Crystal record: Pd2AuTl (Pm-3m)

Pd2AuTl was built from Pd2AuTl (Fm-3m) by rearranging the Au and Tl atoms into a pattern of space group Pm-3m.

The geometry is from r2SCAN (VASP, 450 eV cutoff) under symmetry constraints. Values from PBEsol (Quantum ESPRESSO) and the machine-learned potential PET-MAD-S 1.6 follow a separate relaxation.

Computing times, on virtual CPUs of a shared Intel Xeon server
Method | k-points | One run
r2SCAN (VASP) | 5×5×5 | not given
r2SCAN (GPAW) | 5×5×5 | 17 min on 8 CPUs
PBEsol (Quantum ESPRESSO) | 5×5×5 | not given
SCAN (VASP) | 5×5×5 | not given
PET-MAD-S 1.6 | n/a | under 1 s on 1 CPU
One run is the wall time to compute the 16-atom cell from scratch, at fixed geometry with those k-points, plus any analysis of its bands, orbitals and charges, which differs between methods.

A machine-learned potential finds that this structure, once disturbed, distorts and gains at least 10 meV per atom. The density of states is a broadened average over interpolated bands, and can be 20% or more from the value at the Fermi level itself.

The crystal is cubic (Pm-3m). Its primitive cell in extended XYZ format, in Å:
16
Lattice="0 -6.5338 0 -6.5338 0 0 0 0 -6.5338" pbc="T T T"
Pd -1.62 -1.62 -1.647
Pd -4.914 -1.62 -4.887
Pd -1.62 -4.914 -4.887
Pd -4.914 -4.914 -1.647
Pd -4.914 -4.914 -4.887
Pd -1.62 -4.914 -1.647
Pd -4.914 -1.62 -1.647
Pd -1.62 -1.62 -4.887
Au 0 0 0
Au -3.267 0 -3.267
Au 0 -3.267 -3.267
Au 0 0 -3.267
Tl -3.267 -3.267 0
Tl -3.267 -3.267 -3.267
Tl 0 -3.267 0
Tl -3.267 0 0

Property | r2SCAN | PBEsol | PET-MAD-S 1.6
Formation energy (eV/atom) | −0.148 | −0.141 | −0.180
Volume per atom (Å³) | 17.43 | 16.84 | 17.56
Bulk modulus (GPa) | n/a | n/a | 121
Density of states within 0.4 eV of E_F (states/eV per atom) | 0.41 | 0.42 | n/a

It has no band gap in r2SCAN.

At 0 K, PET-MAD-S 1.6 finds no imaginary vibration at the zone centre. In r2SCAN another ordering, of space group Fm-3m, lies 39 meV/atom lower.